Relaxed structures: CaZnSn

Films of CaZnSn with (10-10) faces were cut to different thicknesses. Each has the bulk's composition, and bare surfaces. The in-plane lattice was held at the bulk's, and all atoms relaxed.

The (10-10) surface of CaZnSn (P63mc), 4.0 Å film, relaxed in r2SCAN:
6
Lattice="4.6437 0 0 0 7.579 0 0 0 15.6669" pbc="T T F"
Sn 4.643 5.175 6.578
Zn 4.643 2.609 6.873
Ca 2.321 7.562 7.08
Ca 2.321 3.772 8.587
Zn 4.643 6.399 8.794
Sn 4.643 1.385 9.089

The (10-10) surface of CaZnSn (P63mc), 4.0 Å film, relaxed in PBEsol:
6
Lattice="4.6165 0 0 0 7.4183 0 0 0 15.6669" pbc="T T F"
Sn 4.615 5.07 6.525
Zn 4.615 2.521 6.88
Ca 2.307 0.011 7.096
Ca 2.307 3.721 8.571
Zn 4.616 6.23 8.786
Sn 4.616 1.361 9.141

The (10-10) surface of CaZnSn (P63mc), 8.0 Å film, relaxed in r2SCAN:
12
Lattice="4.6437 0 0 0 7.579 0 0 0 19.6665" pbc="T T F"
Sn 4.642 5.408 6.365
Zn 4.642 2.771 6.566
Ca 2.32 7.447 7.406
Ca 2.32 3.826 8.036
Sn 4.642 1.522 8.953
Zn 4.642 5.928 9.089
Zn 2.32 2.139 10.578
Sn 2.32 5.312 10.713
Ca 4.642 0.037 11.631
Ca 4.642 3.657 12.26
Zn 2.32 6.56 13.101
Sn 2.32 1.619 13.301

The (10-10) surface of CaZnSn (P63mc), 8.0 Å film, relaxed in PBEsol:
12
Lattice="4.6165 0 0 0 7.4183 0 0 0 19.6665" pbc="T T F"
Sn 4.615 5.314 6.364
Zn 4.615 2.645 6.541
Ca 2.307 7.323 7.452
Ca 2.307 3.731 7.996
Sn 4.615 1.511 9.011
Zn 4.615 5.808 9.089
Zn 2.307 2.099 10.577
Sn 2.307 5.22 10.655
Ca 4.615 0.022 11.671
Ca 4.615 3.614 12.215
Zn 2.307 6.354 13.126
Sn 2.307 1.605 13.302

The (10-10) surface of CaZnSn (P63mc), 12.0 Å film, relaxed in r2SCAN:
18
Lattice="4.6437 0 0 0 7.579 0 0 0 23.6661" pbc="T T F"
Sn 4.642 5.432 6.348
Zn 4.642 2.783 6.625
Ca 2.32 7.487 7.346
Ca 2.32 3.894 8.005
Sn 4.642 1.455 9.019
Zn 4.642 6.083 9.082
Zn 2.32 2.11 10.417
Sn 2.32 5.518 10.558
Ca 4.642 3.696 11.725
Ca 4.642 7.486 11.941
Sn 2.32 1.728 13.108
Zn 2.32 5.899 13.249
Zn 4.642 2.294 14.584
Sn 4.642 5.245 14.647
Ca 2.32 0.105 15.661
Ca 2.32 3.698 16.32
Zn 4.642 6.572 17.042
Sn 4.642 1.643 17.319

The (10-10) surface of CaZnSn (P63mc), 12.0 Å film, relaxed in PBEsol:
18
Lattice="4.6165 0 0 0 7.4183 0 0 0 23.6661" pbc="T T F"
Sn 4.615 5.335 6.366
Zn 4.615 2.663 6.605
Ca 2.306 7.364 7.379
Ca 2.306 3.794 7.995
Sn 4.615 1.429 9.061
Zn 4.615 5.942 9.086
Zn 2.306 2.071 10.436
Sn 2.306 5.416 10.539
Ca 4.615 3.628 11.722
Ca 4.615 7.338 11.944
Sn 2.306 1.707 13.127
Zn 2.306 5.781 13.23
Zn 4.615 2.233 14.581
Sn 4.615 5.138 14.605
Ca 2.306 0.085 15.671
Ca 2.306 3.655 16.287
Zn 4.615 6.372 17.061
Sn 4.615 1.626 17.3

The (10-10) surface of CaZnSn (P63mc), 16.0 Å film, relaxed in r2SCAN:
24
Lattice="4.6437 0 0 0 7.579 0 0 0 27.6658" pbc="T T F"
Sn 4.641 5.449 6.322
Zn 4.641 2.815 6.626
Ca 2.319 7.482 7.381
Ca 2.319 3.911 8.006
Sn 4.641 1.482 9.008
Zn 4.641 6.054 9.059
Zn 2.319 2.14 10.444
Sn 2.319 5.517 10.559
Ca 4.641 3.716 11.729
Ca 4.641 7.513 11.824
Sn 2.319 1.599 13.166
Zn 2.319 6.127 13.217
Zn 4.641 2.338 14.449
Sn 4.641 5.389 14.5
Ca 2.319 3.724 15.842
Ca 2.319 7.505 15.937
Sn 4.641 1.728 17.107
Zn 4.641 5.929 17.222
Zn 2.319 2.264 18.607
Sn 2.319 5.272 18.657
Ca 4.641 0.121 19.66
Ca 4.641 3.692 20.285
Zn 2.319 6.604 21.04
Sn 2.319 1.66 21.344

The (10-10) surface of CaZnSn (P63mc), 16.0 Å film, relaxed in PBEsol:
24
Lattice="4.6165 0 0 0 7.4183 0 0 0 27.6658" pbc="T T F"
Sn 4.614 5.355 6.35
Zn 4.614 2.693 6.612
Ca 2.306 7.36 7.431
Ca 2.306 3.812 7.994
Sn 4.614 1.461 9.059
Zn 4.614 5.913 9.076
Zn 2.306 2.129 10.464
Sn 2.306 5.392 10.553
Ca 4.614 3.641 11.755
Ca 4.614 7.355 11.837
Sn 2.306 1.57 13.171
Zn 2.306 5.984 13.208
Zn 4.614 2.275 14.457
Sn 4.614 5.279 14.495
Ca 2.306 3.645 15.829
Ca 2.306 7.35 15.911
Sn 4.614 1.683 17.113
Zn 4.614 5.838 17.201
Zn 2.306 2.204 18.589
Sn 2.306 5.17 18.606
Ca 4.614 0.103 19.672
Ca 4.614 3.651 20.234
Zn 2.306 6.402 21.053
Sn 2.306 1.645 21.316
